Orthorhombic Ta3GeC from first principles

This crystal was derived from Ta3GaC (Cmcm) by replacing Ga by Ge.

Method
Structure relaxed by r2SCAN in our DFT code. Relaxed separately: the hybrid HSE06 (our DFT code) and PBEsol (our DFT code).

Computing times, on virtual CPUs of a shared Intel Xeon server
Method | k-points | One run
r2SCAN (our DFT code) | 11×11×4 | 2.7 min on 1 CPU
PBEsol (our DFT code) | 11×11×4 | 88 s on 1 CPU
r2SCAN+SOC (our DFT code) | 11×11×4 | 2.4 min on 4 CPUs
OFR2 (VASP) | 11×11×4 | not given
HSE06 (our DFT code) | 10×10×4 | 1.7 min on 8 CPUs
HSE03 (our DFT code) | 10×10×4 | 88 s on 8 CPUs
One run is the wall time to compute the 10-atom cell from scratch, at fixed geometry with those k-points, plus any analysis of its bands, orbitals and charges, which differs between methods.

The formation energy's elemental references include diamond-cubic C. HSE06 tends to make a metal's bands too wide and its moments too large, so a GGA is often nearer to measurement. The density of states is a broadened average over interpolated bands, and can be 20% or more from the value at the Fermi level itself.

Structure
The crystal is orthorhombic (Cmcm). Its primitive cell in POSCAR format:
Ta3GeC
1.0
1.66 -5.2897 0
1.66 5.2897 0
0 0 8.2732
C Ge Ta
2 2 6
Direct
0 0 0
0 0 0.5
0.2571 0.7429 0.25
0.7429 0.2571 0.75
0.9484 0.0516 0.25
0.0516 0.9484 0.75
0.6341 0.3659 0.053
0.3659 0.6341 0.947
0.3659 0.6341 0.553
0.6341 0.3659 0.447

Properties
Formation energy (eV/atom): r2SCAN gives −0.588, HSE06 gives −0.645, PBEsol gives −0.583
Volume per atom (Å³): r2SCAN gives 14.53, HSE06 gives 14.47, PBEsol gives 14.33
Bulk modulus (GPa): PBEsol gives 244
Density of states at E_F (states/eV per atom): r2SCAN gives 0.37, HSE06 gives 0.30, PBEsol gives 0.39
Shear modulus (GPa): PBEsol gives 121
Debye temperature from elasticity (K): PBEsol gives 394

It has no band gap in r2SCAN, and the states at the Fermi level are mainly Ta d. It has none in HSE06 or HSE03 either.

Stability
At 0 K, r2SCAN finds no imaginary vibration at the zone centre.